Computed properties of MoReS4 (Cc)

The starting structure is that of MoS2 (R3m), with 1/2 of the Mo replaced by Re in one ordered arrangement.

Structure relaxed by r2SCAN+D3(BJ) in the program VASP.

Computing times, on virtual CPUs of a shared Intel Xeon server
Method | k-points | One run
r2SCAN+D3(BJ) (VASP) | 6×6×6 | not given
r2SCAN+D3(BJ) (GPAW) | 6×6×6 | 5.8 min on 8 CPUs
One run is the wall time to compute the 12-atom cell from scratch, at fixed geometry with those k-points, plus any analysis of its bands, orbitals and charges, which differs between methods.

The formation energy's elemental references include the S8 molecule. The density of states is a broadened average over interpolated bands, and can be 20% or more from the value at the Fermi level itself.

Property | r2SCAN+D3(BJ)
Formation energy (eV/atom) | −0.734
Volume per atom (Å³) | 17.72
Density of states within 0.4 eV of E_F (states/eV per atom) | 0.47

It has no band gap in r2SCAN+D3(BJ), and the states at the Fermi level are mainly Re d and Mo d.

The crystal is monoclinic (Cc). Its primitive cell in fractional coordinates:
a, b, c = 7.125, 7.125, 5.468 Å; α, β, γ = 104.86°, 104.86°, 53.09°
S 0.1234 0.8828 0.5835
S 0.3677 0.1269 0.7469
S 0.6172 0.3709 0.5801
S 0.88 0.6335 0.7553
S 0.8828 0.1234 0.0835
S 0.1269 0.3677 0.2469
S 0.3709 0.6172 0.0801
S 0.6335 0.88 0.2553
Mo 0.74 0.5109 0.9936
Mo 0.5109 0.74 0.4936
Re 0.2692 0.9814 0.0086
Re 0.9814 0.2692 0.5086